Relaxed structures: Mg5PdIn

In Mg5PdIn, every Pd atom was replaced by Ni, Cu or Ag. Each began in the structure of Mg5PdIn, and the atoms and the lattice relaxed within its symmetry.

Mg5PdIn (P4/mmm), relaxed in PBEsol (VASP):
{"group": "P4/mmm", "cell": {"a": 4.541, "c": 7.099}, "sites": [["In", "1c", 0.5, 0.5, 0], ["Mg", "1a", 0, 0, 0], ["Mg", "4i", 0, 0.5, 0.2942], ["Pd", "1b", 0, 0, 0.5]]}

Mg5PdIn (P4/mmm), relaxed in GAM (VASP):
{"group": "P4/mmm", "cell": {"a": 4.576, "c": 7.319}, "sites": [["In", "1c", 0.5, 0.5, 0], ["Mg", "1a", 0, 0, 0], ["Mg", "4i", 0, 0.5, 0.2906], ["Pd", "1b", 0, 0, 0.5]]}

Mg5PdIn (P4/mmm), relaxed in rSCAN (VASP):
{"group": "P4/mmm", "cell": {"a": 4.558, "c": 7.082}, "sites": [["In", "1c", 0.5, 0.5, 0], ["Mg", "1a", 0, 0, 0], ["Mg", "4i", 0, 0.5, 0.2937], ["Pd", "1b", 0, 0, 0.5]]}

Mg5PdIn (P4/mmm), relaxed in HSEsol (VASP):
{"group": "P4/mmm", "cell": {"a": 4.526, "c": 7.107}, "sites": [["In", "1c", 0.5, 0.5, 0], ["Mg", "1a", 0, 0, 0], ["Mg", "4i", 0, 0.5, 0.2945], ["Pd", "1b", 0, 0, 0.5]]}

Mg5PdIn (P4/mmm), relaxed in HSE06 (VASP):
{"group": "P4/mmm", "cell": {"a": 4.558, "c": 7.163}, "sites": [["In", "1c", 0.5, 0.5, 0], ["Mg", "1a", 0, 0, 0], ["Mg", "4i", 0, 0.5, 0.2946], ["Pd", "1b", 0, 0, 0.5]]}

Mg5PdIn (P4/mmm), relaxed in vdW-DF-C09 (SIESTA):
{"group": "P4/mmm", "cell": {"a": 4.557, "c": 7.151}, "sites": [["In", "1c", 0.5, 0.5, 0], ["Mg", "1a", 0, 0, 0], ["Mg", "4i", 0, 0.5, 0.294], ["Pd", "1b", 0, 0, 0.5]]}

Mg5NiIn (P4/mmm), unstable to distortion according to a learned potential, relaxed in PBEsol (VASP):
{"group": "P4/mmm", "cell": {"a": 4.446, "c": 7.148}, "sites": [["In", "1c", 0.5, 0.5, 0], ["Mg", "1a", 0, 0, 0], ["Mg", "4i", 0, 0.5, 0.3012], ["Ni", "1b", 0, 0, 0.5]]}

Mg5NiIn (P4/mmm), unstable to distortion according to a learned potential, relaxed in GAM (VASP):
{"group": "P4/mmm", "cell": {"a": 4.423, "c": 7.466}, "sites": [["In", "1c", 0.5, 0.5, 0], ["Mg", "1a", 0, 0, 0], ["Mg", "4i", 0, 0.5, 0.3018], ["Ni", "1b", 0, 0, 0.5]]}

Mg5NiIn (P4/mmm), unstable to distortion according to a learned potential, relaxed in rSCAN (VASP):
{"group": "P4/mmm", "cell": {"a": 4.465, "c": 7.109}, "sites": [["In", "1c", 0.5, 0.5, 0], ["Mg", "1a", 0, 0, 0], ["Mg", "4i", 0, 0.5, 0.3004], ["Ni", "1b", 0, 0, 0.5]]}

Mg5NiIn (P4/mmm), unstable to distortion according to a learned potential, relaxed in HSE06 (VASP):
{"group": "P4/mmm", "cell": {"a": 4.436, "c": 7.298}, "sites": [["In", "1c", 0.5, 0.5, 0], ["Mg", "1a", 0, 0, 0], ["Mg", "4i", 0, 0.5, 0.3044], ["Ni", "1b", 0, 0, 0.5]]}

Mg5CuIn (P4/mmm), relaxed in PBEsol (VASP):
{"group": "P4/mmm", "cell": {"a": 4.486, "c": 7.215}, "sites": [["Cu", "1b", 0, 0, 0.5], ["In", "1c", 0.5, 0.5, 0], ["Mg", "1a", 0, 0, 0], ["Mg", "4i", 0, 0.5, 0.2968]]}

Mg5CuIn (P4/mmm), relaxed in GAM (VASP):
{"group": "P4/mmm", "cell": {"a": 4.501, "c": 7.436}, "sites": [["Cu", "1b", 0, 0, 0.5], ["In", "1c", 0.5, 0.5, 0], ["Mg", "1a", 0, 0, 0], ["Mg", "4i", 0, 0.5, 0.2955]]}

Mg5CuIn (P4/mmm), relaxed in rSCAN (VASP):
{"group": "P4/mmm", "cell": {"a": 4.503, "c": 7.193}, "sites": [["Cu", "1b", 0, 0, 0.5], ["In", "1c", 0.5, 0.5, 0], ["Mg", "1a", 0, 0, 0], ["Mg", "4i", 0, 0.5, 0.2965]]}

Mg5CuIn (P4/mmm), relaxed in HSE06 (VASP):
{"group": "P4/mmm", "cell": {"a": 4.528, "c": 7.236}, "sites": [["Cu", "1b", 0, 0, 0.5], ["In", "1c", 0.5, 0.5, 0], ["Mg", "1a", 0, 0, 0], ["Mg", "4i", 0, 0.5, 0.2951]]}

Mg5AgIn (P4/mmm), relaxed in PBEsol (VASP):
{"group": "P4/mmm", "cell": {"a": 4.583, "c": 7.259}, "sites": [["Ag", "1b", 0, 0, 0.5], ["In", "1c", 0.5, 0.5, 0], ["Mg", "1a", 0, 0, 0], ["Mg", "4i", 0, 0.5, 0.2881]]}

Mg5AgIn (P4/mmm), relaxed in GAM (VASP):
{"group": "P4/mmm", "cell": {"a": 4.599, "c": 7.608}, "sites": [["Ag", "1b", 0, 0, 0.5], ["In", "1c", 0.5, 0.5, 0], ["Mg", "1a", 0, 0, 0], ["Mg", "4i", 0, 0.5, 0.2811]]}

Mg5AgIn (P4/mmm), relaxed in rSCAN (VASP):
{"group": "P4/mmm", "cell": {"a": 4.607, "c": 7.228}, "sites": [["Ag", "1b", 0, 0, 0.5], ["In", "1c", 0.5, 0.5, 0], ["Mg", "1a", 0, 0, 0], ["Mg", "4i", 0, 0.5, 0.2874]]}

Mg5AgIn (P4/mmm), relaxed in HSEsol (VASP):
{"group": "P4/mmm", "cell": {"a": 4.608, "c": 7.166}, "sites": [["Ag", "1b", 0, 0, 0.5], ["In", "1c", 0.5, 0.5, 0], ["Mg", "1a", 0, 0, 0], ["Mg", "4i", 0, 0.5, 0.2872]]}

Mg5AgIn (P4/mmm), relaxed in HSE06 (VASP):
{"group": "P4/mmm", "cell": {"a": 4.647, "c": 7.214}, "sites": [["Ag", "1b", 0, 0, 0.5], ["In", "1c", 0.5, 0.5, 0], ["Mg", "1a", 0, 0, 0], ["Mg", "4i", 0, 0.5, 0.2869]]}

Mg5AgIn (P4/mmm), relaxed in vdW-DF-C09 (SIESTA):
{"group": "P4/mmm", "cell": {"a": 4.609, "c": 7.262}, "sites": [["Ag", "1b", 0, 0, 0.5], ["In", "1c", 0.5, 0.5, 0], ["Mg", "1a", 0, 0, 0], ["Mg", "4i", 0, 0.5, 0.2875]]}
